Relaxed structures: CoPdSi4

In CoPdSi4, every Pd atom was replaced by Ir or Pt. Each began in the structure of CoPdSi4, and the atoms and the lattice relaxed within its symmetry.

CoPdSi4 (P4/mmm), relaxed in r2SCAN (VASP):
{"group": "P4/mmm", "cell": {"a": 3.792, "c": 5.849}, "sites": [["Co", "1a", 0, 0, 0], ["Pd", "1d", 0.5, 0.5, 0.5], ["Si", "4i", 0, 0.5, 0.2253]]}

CoPdSi4 (P4/mmm), relaxed in PBEsol (VASP):
{"group": "P4/mmm", "cell": {"a": 3.799, "c": 5.812}, "sites": [["Co", "1a", 0, 0, 0], ["Pd", "1d", 0.5, 0.5, 0.5], ["Si", "4i", 0, 0.5, 0.2264]]}

CoPdSi4 (P4/mmm), relaxed in LDA (GPAW):
{"group": "P4/mmm", "cell": {"a": 3.781, "c": 5.778}, "sites": [["Co", "1a", 0, 0, 0], ["Pd", "1d", 0.5, 0.5, 0.5], ["Si", "4i", 0, 0.5, 0.2266]]}

CoPdSi4 (P4/mmm), relaxed in LAK (VASP):
{"group": "P4/mmm", "cell": {"a": 3.78, "c": 6.009}, "sites": [["Co", "1a", 0, 0, 0], ["Pd", "1d", 0.5, 0.5, 0.5], ["Si", "4i", 0, 0.5, 0.2228]]}

CoIrSi4 (P4/mmm), relaxed in r2SCAN (VASP):
{"group": "P4/mmm", "cell": {"a": 3.802, "c": 5.725}, "sites": [["Co", "1a", 0, 0, 0], ["Ir", "1d", 0.5, 0.5, 0.5], ["Si", "4i", 0, 0.5, 0.2274]]}

CoIrSi4 (P4/mmm), relaxed in LAK (VASP):
{"group": "P4/mmm", "cell": {"a": 3.822, "c": 5.717}, "sites": [["Co", "1a", 0, 0, 0], ["Ir", "1d", 0.5, 0.5, 0.5], ["Si", "4i", 0, 0.5, 0.2285]]}

CoPtSi4 (P4/mmm), relaxed in LDA (GPAW):
{"group": "P4/mmm", "cell": {"a": 3.807, "c": 5.749}, "sites": [["Co", "1a", 0, 0, 0], ["Pt", "1d", 0.5, 0.5, 0.5], ["Si", "4i", 0, 0.5, 0.226]]}

CoPtSi4 (P4/mmm), relaxed in LAK (VASP):
{"group": "P4/mmm", "cell": {"a": 3.838, "c": 5.801}, "sites": [["Co", "1a", 0, 0, 0], ["Pt", "1d", 0.5, 0.5, 0.5], ["Si", "4i", 0, 0.5, 0.2263]]}
